Crystal record: SnPbGeTe3 (Cc)

This crystal was derived from SnGe2Te3 (Cm; itself made from GeTe by substitution) by replacing 50% of the Ge by Pb in an ordered pattern.

Structure relaxed by PBEsol in our DFT code. Also run on that structure: G0W0@PBEsol (VASP).

Computing times, on virtual CPUs of a shared AMD EPYC server
Method | k-points | One run
PBEsol (our DFT code) | 4×4×4 | 1.7 min on 1 CPU
r2SCAN (our DFT code) | 4×4×4 | 82 s on 1 CPU
TASK (GPAW) | 4×4×4 | not given
HSEsol (VASP) | 2×2×2 | not given
HSE06 (our DFT code) | 2×2×2 | 88 s on 1 CPU
G0W0@PBEsol (VASP) | 2×2×2 | not given
evGW0@r2SCAN (VASP) | 2×2×2 | not given
One run is the wall time to compute the 12-atom cell from scratch, at fixed geometry with those k-points, plus any analysis of its bands, orbitals and charges, which differs between methods. Semilocal runs correct the energies, forces and stresses of HSE06 (our DFT code) for a coarse k-mesh, and a single run's time leaves them out.

The G0W0@PBEsol gap is rough, as its basis and k-mesh aren't fully converged. Spin-orbit coupling is left out of the properties listed below, though the crystal holds Pb and Te.

Property | PBEsol | G0W0@PBEsol
Band gap (eV) | 0.36 | 0.47
Formation energy (eV/atom) | −0.232 | n/a
Volume per atom (Å³) | 30.41 | n/a
Bulk modulus (GPa) | 36 | n/a

In PBEsol the gap is nearly direct in this ordered cell; the valence edge is mainly Te p and Sn s. The self-consistent evGW0@r2SCAN in the program VASP gives a band gap of 0.46 eV. The hybrid HSE06 in our DFT code disagrees on the band gap, giving 0.90 eV. TASK in the program GPAW disagrees on the band gap, giving 0.85 eV.

A sample of this composition has been made, with a cell that fits Fm-3m (Matsumoto et al., 2024).

The polar vibrations of monochalcogenides of Ge, Sn or Pb are sensitive to the pseudopotential, the basis and, with a narrow gap or none, the k-mesh. Under one functional, two programs can differ on them by tens of cm⁻¹, and even on whether the cell is stable, so a difference between methods needn't come from the functional. At 0 K, PBEsol finds no imaginary vibration at the zone centre. Its PBEsol energy of mixing from SnGe2Te3 and SnPb2Te3 in the Cm structure is +14 meV/atom.

{"space_group": "Cc (No. 9)", "abc_angstrom": [7.641, 13.151, 7.671], "angles": [90, 108.78, 90], "sites": [["Pb", "4a", 0.2617, 0.5807, 0.1643], ["Ge", "4a", 0.2552, 0.0835, 0.6496], ["Sn", "4a", 0.259, 0.2555, 0.1647], ["Te", "4a", 0.4976, 0.0836, 0.4278], ["Te", "4a", 0.0453, 0.0795, 0.9372], ["Te", "4a", 0.0257, 0.2436, 0.4378]]}